Relaxed structures: BiNbO4

In BiNbO4, every Bi atom was replaced by P, In or Sb. Each began in the structure of BiNbO4, and the atoms and the lattice relaxed within its symmetry.

PNbO4 (C2/c), unstable to distortion according to a learned potential, relaxed in PBEsol (VASP) (doubtful: two programs disagree under PBEsol):
{"group": "C2/c", "cell": {"a": 7.744, "b": 8.916, "c": 5.0, "beta": 112.11}, "sites": [["Nb", "4e", 0, 0.4051, 0.25], ["O", "8f", 0.0426, 0.2252, 0.5308], ["O", "8f", 0.1662, 0.4739, 0.057], ["P", "4e", 0, 0.1226, 0.75]]}

PNbO4 (C2/c), unstable to distortion according to a learned potential, relaxed in LAK (VASP):
{"group": "C2/c", "cell": {"a": 8.48, "b": 9.324, "c": 5.075, "beta": 117.68}, "sites": [["Nb", "4e", 0, 0.4111, 0.25], ["O", "8f", 0.0317, 0.2315, 0.5312], ["O", "8f", 0.1601, 0.4831, 0.0956], ["P", "4e", 0, 0.1381, 0.75]]}

InNbO4 (C2/c), held on the lattice of BiNbO4, relaxed in r2SCAN (VASP):
{"group": "C2/c", "cell": {"a": 7.181, "b": 11.267, "c": 5.115, "beta": 130.1}, "sites": [["In", "4e", 0, 0.1262, 0.75], ["Nb", "4e", 0, 0.3961, 0.25], ["O", "8f", 0.1835, 0.3026, 0.1868], ["O", "8f", 0.2395, 0.4581, 0.7223]]}

InNbO4 (C2/c), held on the lattice of BiNbO4, relaxed in PBEsol (VASP):
{"group": "C2/c", "cell": {"a": 7.113, "b": 11.194, "c": 5.079, "beta": 129.54}, "sites": [["In", "4e", 0, 0.1267, 0.75], ["Nb", "4e", 0, 0.3977, 0.25], ["O", "8f", 0.1839, 0.3019, 0.1873], ["O", "8f", 0.2376, 0.459, 0.7233]]}
